Triclinic AgCuIn2SeS3 from first principles

AgCuIn2SeS3 was derived from AgCuIn2Se4 (I-4) by replacing 75% of the Se by S in an ordered pattern.

Structure relaxed by r2SCAN in our DFT code. Relaxed separately: the hybrid HSE06 (our DFT code) and PBEsol (our DFT code).

Computing times, on virtual CPUs of a shared AMD EPYC server
Method | k-points | One run
r2SCAN (our DFT code) | 5×5×5 | 2.8 min on 1 CPU
PBEsol (our DFT code) | 5×5×5 | 2.3 min on 1 CPU
HSE06 (our DFT code) | 3×3×3 | 93 s on 1 CPU
One run is the wall time to compute the 8-atom cell from scratch, at fixed geometry with those k-points, plus any analysis of its bands, orbitals and charges, which differs between methods. Semilocal runs correct the energies, forces and stresses of HSE06 (our DFT code) for a coarse k-mesh, and a single run's time leaves them out.

The formation energy's elemental references include the S8 molecule. The HSE06 k-mesh is coarse, which can put its gap about 0.05 eV off.

{"space_group": "P1 (No. 1)", "abc_angstrom": [5.728, 5.748, 6.999], "angles": [113.87, 113.61, 90.45], "sites": [["Cu", "1a", 0.7306, 0.2582, 0.4842], ["S", "1a", 0.869, 0.3773, 0.264], ["S", "1a", 0.6272, 0.5993, 0.7315], ["S", "1a", 0.4066, 0.8893, 0.2662], ["Se", "1a", 0.1006, 0.1353, 0.7357], ["Ag", "1a", 0.9998, 0.9897, 0.0161], ["In", "1a", 0.5098, 0.5046, 0.0028], ["In", "1a", 0.2563, 0.7463, 0.4995]]}

At 0 K, r2SCAN finds no imaginary vibration at the zone centre.

Property | r2SCAN | HSE06 | PBEsol
Band gap (eV) | 0.37 | 1.21 | 0.03
Formation energy (eV/atom) | −0.600 | −0.587 | −0.452
Volume per atom (Å³) | 23.63 | 23.91 | 23.03
Bulk modulus (GPa) | n/a | n/a | 66
Harmonic-mean electron mass (m_e) | 0.079 | 0.136 | n/a
Harmonic-mean hole mass (m_e) | 0.26 | 0.40 | n/a

In r2SCAN the gap is direct; the valence edge is mainly S p and Cu d. AK13 in the program VASP disagrees on the harmonic-mean hole mass, giving 0.62 m_e.